Relaxed structures: NbSnS3Se

In NbSnS3Se, a fraction x of the S atoms was replaced by Te. Every composition used one cell of 12 atoms with 6 of these sites, and the atoms and the lattice relaxed.

Nb2Sn2TeS5Se2 (Cm), relaxed in rev-vdW-DF2 (VASP):
{"group": "Cm", "cell": {"a": 11.92, "b": 7.234, "c": 8.934, "beta": 131.41}, "sites": [["Nb", "2a", 0.2261, 0, 0.4865], ["Nb", "2a", 0.2359, 0.5, 0.5073], ["S", "2a", 0.221, 0, 0.2011], ["S", "2a", 0.2299, 0.5, 0.2062], ["S", "2a", 0.2893, 0.5, 0.8085], ["S", "4b", 0.0495, 0.2515, 0.3406], ["Se", "4b", 0.4481, 0.2468, 0.641], ["Sn", "4b", 0.0211, 0.2551, 0.002], ["Te", "2a", 0.2605, 0, 0.8234]]}

Nb2Sn2Te3S3Se2 (Cm), relaxed in rev-vdW-DF2 (VASP):
{"group": "Cm", "cell": {"a": 12.348, "b": 7.185, "c": 9.205, "beta": 129.89}, "sites": [["Nb", "2a", 0.2276, 0.5, 0.4806], ["Nb", "2a", 0.2509, 0, 0.4877], ["S", "2a", 0.218, 0, 0.1999], ["S", "4b", 0.0615, 0.2489, 0.3488], ["Se", "4b", 0.4426, 0.2522, 0.6491], ["Sn", "4b", 0.0126, 0.2541, 0.0096], ["Te", "2a", 0.2515, 0, 0.8026], ["Te", "2a", 0.2573, 0.5, 0.8073], ["Te", "2a", 0.2615, 0.5, 0.2069]]}

Nb2Sn2Te5SSe2 (Cm), relaxed in rev-vdW-DF2 (VASP):
{"group": "Cm", "cell": {"a": 12.599, "b": 7.345, "c": 9.427, "beta": 129.31}, "sites": [["Nb", "4b", 0.0025, 0.268, 0.5009], ["S", "2a", 0.3256, 0, 0.3449], ["Se", "2a", 0.1891, 0, 0.6365], ["Se", "2a", 0.1984, 0.5, 0.664], ["Sn", "2a", 0.2419, 0.5, 0.0169], ["Sn", "2a", 0.2523, 0, 0.9769], ["Te", "2a", 0.2917, 0.5, 0.3641], ["Te", "4b", 0.0048, 0.2465, 0.8003], ["Te", "4b", 0.4932, 0.2625, 0.1971]]}

NbSnTe3Se (Pm), relaxed in r2SCAN+rVV10 (VASP):
{"group": "Pm", "cell": {"a": 6.486, "b": 3.795, "c": 7.285, "beta": 92.14}, "sites": [["Nb", "1a", 0.0438, 0, 0.4968], ["Se", "1b", 0.2361, 0.5, 0.3474], ["Sn", "1b", 0.9703, 0.5, 0.9913], ["Te", "1a", 0.2668, 0, 0.8212], ["Te", "1a", 0.7327, 0, 0.2052], ["Te", "1b", 0.7503, 0.5, 0.6381]]}

NbSnTe3Se (Pm), relaxed in rev-vdW-DF2 (VASP):
{"group": "Pm", "cell": {"a": 6.358, "b": 3.765, "c": 7.36, "beta": 93.0}, "sites": [["Nb", "1a", 0.0411, 0, 0.4966], ["Se", "1b", 0.2433, 0.5, 0.3502], ["Sn", "1b", 0.9719, 0.5, 0.9924], ["Te", "1a", 0.2779, 0, 0.8171], ["Te", "1a", 0.7219, 0, 0.2076], ["Te", "1b", 0.744, 0.5, 0.6362]]}
